Relaxed structures: Ti6VCrMn8

In Ti6VCrMn8, every Ti atom was replaced by Al, Zr, Hf or Ta. Each began in the structure of Ti6VCrMn8, and the atoms and the lattice relaxed within its symmetry.

Ti6VCrMn8 (I4/mmm), relaxed in HSE06:
{"group": "I4/mmm", "cell": {"a": 4.099, "c": 23.532}, "sites": [["Cr", "2a", 0, 0, 0], ["Mn", "8g", 0, 0.5, 0.0571], ["Mn", "8g", 0, 0.5, 0.1859], ["Ti", "4e", 0, 0, 0.1239], ["Ti", "4e", 0, 0, 0.2503], ["Ti", "4e", 0, 0, 0.3764], ["V", "2b", 0, 0, 0.5]]}

Ti6VCrMn8 (I4/mmm), relaxed in HSE12:
{"group": "I4/mmm", "cell": {"a": 4.095, "c": 23.541}, "sites": [["Cr", "2a", 0, 0, 0], ["Mn", "8g", 0, 0.5, 0.0571], ["Mn", "8g", 0, 0.5, 0.186], ["Ti", "4e", 0, 0, 0.1237], ["Ti", "4e", 0, 0, 0.2502], ["Ti", "4e", 0, 0, 0.3765], ["V", "2b", 0, 0, 0.5]]}

Al6VCrMn8 (I4/mmm), spin-polarized, relaxed in r2SCAN (doubtful):
{"group": "I4/mmm", "cell": {"a": 4.325, "c": 23.911}, "sites": [["Al", "4e", 0, 0, 0.1239], ["Al", "4e", 0, 0, 0.25], ["Al", "4e", 0, 0, 0.3764], ["Cr", "2a", 0, 0, 0], ["Mn", "8g", 0, 0.5, 0.0599], ["Mn", "8g", 0, 0.5, 0.1871], ["V", "2b", 0, 0, 0.5]]}

Hf6VCrMn8 (I4/mmm), spin-polarized, relaxed in r2SCAN (doubtful):
{"group": "I4/mmm", "cell": {"a": 4.497, "c": 25.398}, "sites": [["Cr", "2a", 0, 0, 0], ["Hf", "4e", 0, 0, 0.1287], ["Hf", "4e", 0, 0, 0.2497], ["Hf", "4e", 0, 0, 0.3706], ["Mn", "8g", 0, 0.5, 0.058], ["Mn", "8g", 0, 0.5, 0.1863], ["V", "2b", 0, 0, 0.5]]}

Ta6VCrMn8 (I4/mmm), relaxed in r2SCAN:
{"group": "I4/mmm", "cell": {"a": 4.24, "c": 23.933}, "sites": [["Cr", "2a", 0, 0, 0], ["Mn", "8g", 0, 0.5, 0.0574], ["Mn", "8g", 0, 0.5, 0.1858], ["Ta", "4e", 0, 0, 0.122], ["Ta", "4e", 0, 0, 0.25], ["Ta", "4e", 0, 0, 0.3779], ["V", "2b", 0, 0, 0.5]]}

Ta6VCrMn8 (I4/mmm), relaxed in HSE06:
{"group": "I4/mmm", "cell": {"a": 4.238, "c": 23.903}, "sites": [["Cr", "2a", 0, 0, 0], ["Mn", "8g", 0, 0.5, 0.0571], ["Mn", "8g", 0, 0.5, 0.1856], ["Ta", "4e", 0, 0, 0.122], ["Ta", "4e", 0, 0, 0.2499], ["Ta", "4e", 0, 0, 0.3778], ["V", "2b", 0, 0, 0.5]]}

Ta6VCrMn8 (I4/mmm), relaxed in HSE12:
{"group": "I4/mmm", "cell": {"a": 4.239, "c": 23.912}, "sites": [["Cr", "2a", 0, 0, 0], ["Mn", "8g", 0, 0.5, 0.0569], ["Mn", "8g", 0, 0.5, 0.1855], ["Ta", "4e", 0, 0, 0.1219], ["Ta", "4e", 0, 0, 0.2498], ["Ta", "4e", 0, 0, 0.3777], ["V", "2b", 0, 0, 0.5]]}

Hf6VCrMn8 (I4/mmm), held on the lattice of Ti6VCrMn8, spin-polarized, relaxed in PBEsol:
{"group": "I4/mmm", "cell": {"a": 4.101, "c": 23.325}, "sites": [["Cr", "2a", 0, 0, 0], ["Hf", "4e", 0, 0, 0.1212], ["Hf", "4e", 0, 0, 0.25], ["Hf", "4e", 0, 0, 0.3785], ["Mn", "8g", 0, 0.5, 0.0548], ["Mn", "8g", 0, 0.5, 0.185], ["V", "2b", 0, 0, 0.5]]}

Hf6VCrMn8 (I4/mmm), held on the lattice of Ti6VCrMn8, spin-polarized, relaxed in r2SCAN (doubtful):
{"group": "I4/mmm", "cell": {"a": 4.127, "c": 23.52}, "sites": [["Cr", "2a", 0, 0, 0], ["Hf", "4e", 0, 0, 0.1224], ["Hf", "4e", 0, 0, 0.2501], ["Hf", "4e", 0, 0, 0.3776], ["Mn", "8g", 0, 0.5, 0.0551], ["Mn", "8g", 0, 0.5, 0.185], ["V", "2b", 0, 0, 0.5]]}
